Relaxed structures: Cu2SiS3

In Cu2SiS3, one Si atom in 6 was replaced by Mo or Ag. All runs used one cell of 36 atoms, in which the atoms and the lattice relaxed.

Mo substituting for Si in Cu2SiS3 (Cc), 1 in 6, spin-polarized, relaxed in r2SCAN:
36
Lattice="1.1619 -5.5546 6.0157 1.1511 5.5556 6.0187 -8.3297 0.0096 6.0444" pbc="T T T"
Cu -0.998 -0.954 3.027
S -2.056 0.947 3.709
Cu -1.936 -2.792 5.983
Cu -2 0.92 6.008
Cu 1.165 -4.575 6.054
Mo -5.076 -0.909 6.101
S -2.966 2.888 6.692
S 0.203 -2.646 6.758
S -2.933 -0.96 6.813
S 0.114 4.623 6.752
S 0.163 0.832 6.918
S -6.226 0.936 7.002
Cu 0.191 -2.718 9.033
Cu -2.987 2.818 8.955
Si -2.908 -4.616 9.094
Cu -6.164 -2.731 9.07
Cu -2.994 -0.953 9.069
Si 0.261 0.943 9.169
Si -6.096 1.002 9.203
S -0.82 2.656 9.731
S -3.995 4.71 9.742
S -3.969 -2.909 9.75
S -4.059 0.957 9.759
S -7.147 2.708 9.845
S -7.171 -0.817 9.945
S -0.831 -0.84 9.92
Cu -4.006 -2.845 12.031
Cu -4.02 0.962 12.047
Cu -7.152 2.722 12.12
Si -7.068 -0.93 12.184
Si -0.735 -0.94 12.162
S -5.048 -0.942 12.755
S -5.016 2.806 12.845
S -1.822 0.867 12.867
Cu -5.014 -0.948 15.028
S -6.056 0.93 15.818

Mo substituting for Si in Cu2SiS3 (Cc), 1 in 6, spin-polarized, relaxed in PBEsol:
36
Lattice="1.137 -5.5018 5.9728 1.1276 5.505 5.9776 -8.2806 0.0095 6.0263" pbc="T T T"
Cu -0.999 -0.933 3.004
S -2.026 0.947 3.702
Cu 1.133 -4.54 5.995
Cu -1.932 -2.792 5.952
Cu -1.996 0.906 5.97
Mo -5.048 -0.894 6.081
S 0.176 -2.65 6.73
S -2.971 2.832 6.672
S 0.122 4.574 6.717
S -2.913 -0.962 6.776
S 0.129 0.837 6.859
S -6.199 0.929 6.944
Cu -2.989 2.807 8.911
Cu -6.138 -2.689 9.016
Cu 0.167 -2.676 8.982
Cu -2.997 -0.932 9.012
Si -2.916 -4.571 9.051
Si 0.232 0.945 9.111
Si -6.076 0.998 9.153
S -3.976 -2.85 9.704
S -4.029 0.956 9.711
S -0.851 2.664 9.682
S -4.007 4.654 9.712
S -0.864 -0.843 9.845
S -7.125 2.71 9.812
S -7.152 -0.826 9.879
Cu -4.001 -2.828 11.957
Cu -4.017 0.939 11.972
Si -7.046 -0.928 12.12
Si -0.763 -0.936 12.089
Cu -7.129 2.685 12.063
S -5.017 -0.942 12.692
S -1.857 0.872 12.779
S -5.003 2.775 12.763
Cu -5.018 -0.932 14.939
S -6.022 0.933 15.73

Mo substituting for Si in Cu2SiS3 (Cc), 1 in 6, spin-polarized, relaxed in r2SCAN+D3(BJ)-ATM:
36
Lattice="1.156 -5.532 5.9906 1.1453 5.534 5.9946 -8.2965 0.0102 6.0214" pbc="T T T"
Cu -0.99 -0.949 3.015
S -2.044 0.945 3.694
Cu 1.159 -4.557 6.026
Cu -1.931 -2.787 5.957
Cu -1.989 0.917 5.983
Mo -5.054 -0.906 6.079
S 0.199 -2.639 6.731
S -2.957 2.873 6.665
S 0.116 4.605 6.726
S -2.915 -0.957 6.788
S 0.158 0.829 6.889
S -6.205 0.933 6.974
Cu -2.978 2.809 8.919
Cu -6.143 -2.711 9.036
Cu 0.187 -2.702 8.997
Cu -2.981 -0.948 9.036
Si -2.899 -4.596 9.058
Si 0.258 0.941 9.131
Si -6.073 1.001 9.167
S -3.958 -2.893 9.712
S -4.04 0.955 9.721
S -0.822 2.65 9.691
S -3.983 4.691 9.702
S -7.122 2.703 9.809
S -7.146 -0.812 9.905
S -0.832 -0.836 9.879
Cu -3.994 -2.838 11.983
Cu -3.999 0.957 12
Si -7.041 -0.926 12.136
Si -0.734 -0.936 12.112
Cu -7.13 2.71 12.075
S -5.025 -0.938 12.703
S -1.818 0.866 12.814
S -5 2.792 12.793
Cu -4.996 -0.942 14.967
S -6.029 0.929 15.754

Ag substituting for Si in Cu2SiS3 (Cc), 1 in 6, relaxed in r2SCAN:
36
Lattice="1.1589 -5.5544 6.0219 1.1371 5.5609 6.0321 -8.3774 0.0219 6.0754" pbc="T T T"
Cu -1.018 -0.937 3.047
S -2.1 0.954 3.71
Cu -1.919 -2.759 6.005
Cu -2.002 0.927 6.019
Cu 1.132 -4.585 6.113
Ag -5.095 -0.907 6.1
S -2.983 2.885 6.687
S 0.206 -2.631 6.78
S 0.087 4.619 6.792
S -2.822 -0.945 6.856
S 0.153 0.849 6.939
S -6.313 1.034 7.06
Cu -3.016 -0.948 9.047
Cu -3.01 2.806 8.96
Si -2.978 -4.647 9.091
Cu -6.187 -2.817 9.14
Cu 0.203 -2.723 9.057
Si 0.229 0.944 9.198
Si -6.153 1.045 9.178
S -4.046 4.716 9.648
S -3.994 -2.888 9.778
S -4.105 0.963 9.779
S -0.847 2.664 9.755
S -7.199 2.739 9.932
S -7.218 -0.801 9.967
S -0.855 -0.841 9.952
Cu -4.03 -2.795 12.065
Cu -4.12 0.998 12.064
Si -7.126 -0.894 12.196
Si -0.769 -0.916 12.19
Cu -7.177 2.741 12.199
S -5.108 -0.918 12.787
S -1.851 0.907 12.852
S -5.117 2.724 12.978
Cu -5.106 -0.934 15.061
S -6.142 0.91 15.924

Ag substituting for Si in Cu2SiS3 (Cc), 1 in 6, relaxed in PBEsol:
36
Lattice="1.1384 -5.5042 5.9799 1.1144 5.506 5.9863 -8.319 0.0214 6.0501" pbc="T T T"
Cu -1.012 -0.923 3.024
S -2.065 0.951 3.698
Cu -1.921 -2.764 5.973
Cu -1.985 0.907 5.974
Cu 1.099 -4.548 6.056
Ag -5.071 -0.885 6.076
S -2.984 2.819 6.659
S 0.175 -2.634 6.751
S -2.817 -0.948 6.816
S 0.102 4.563 6.751
S 0.123 0.853 6.871
S -6.276 1.028 6.988
Cu -3.001 2.785 8.905
Si -2.975 -4.599 9.048
Cu 0.181 -2.682 9.004
Cu -2.997 -0.936 8.999
Cu -6.166 -2.758 9.092
Si 0.205 0.94 9.134
Si -6.116 1.03 9.118
S -4.047 4.65 9.611
S -3.995 -2.834 9.731
S -4.063 0.953 9.723
S -0.874 2.667 9.703
S -0.88 -0.853 9.874
S -7.184 -0.82 9.885
S -7.164 2.729 9.877
Cu -4.016 -2.768 11.991
Cu -4.086 0.972 11.986
Si -7.094 -0.896 12.121
Si -0.787 -0.924 12.115
Cu -7.143 2.7 12.12
S -5.068 -0.914 12.718
S -1.882 0.902 12.763
S -5.087 2.695 12.889
Cu -5.097 -0.924 14.964
S -6.095 0.906 15.826

Ag substituting for Si in Cu2SiS3 (Cc), 1 in 6, relaxed in r2SCAN+D3(BJ)-ATM:
36
Lattice="1.1525 -5.5311 5.9979 1.1307 5.5368 6.0075 -8.3421 0.0216 6.0531" pbc="T T T"
Cu -1.011 -0.932 3.037
S -2.088 0.952 3.695
Cu -1.914 -2.755 5.981
Cu -1.988 0.922 5.992
Cu 1.124 -4.566 6.085
Ag -5.075 -0.901 6.075
S -2.973 2.867 6.661
S 0.201 -2.624 6.755
S -2.809 -0.942 6.829
S 0.089 4.598 6.766
S 0.149 0.846 6.909
S -6.288 1.028 7.03
Cu -2.998 2.792 8.924
Cu 0.198 -2.705 9.024
Cu -3.005 -0.944 9.013
Si -2.968 -4.626 9.056
Cu -6.169 -2.791 9.112
Si -6.128 1.039 9.143
Si 0.225 0.94 9.16
S -4.033 4.692 9.61
S -3.982 -2.873 9.741
S -4.085 0.958 9.742
S -0.848 2.657 9.716
S -7.191 -0.8 9.926
S -0.857 -0.839 9.911
S -7.171 2.728 9.896
Cu -4.015 -2.787 12.018
Cu -4.094 0.992 12.019
Si -7.097 -0.892 12.148
Si -0.768 -0.915 12.141
Cu -7.15 2.726 12.154
S -5.084 -0.916 12.737
S -1.849 0.903 12.8
S -5.095 2.712 12.93
Cu -5.09 -0.933 15.001
S -6.114 0.906 15.861
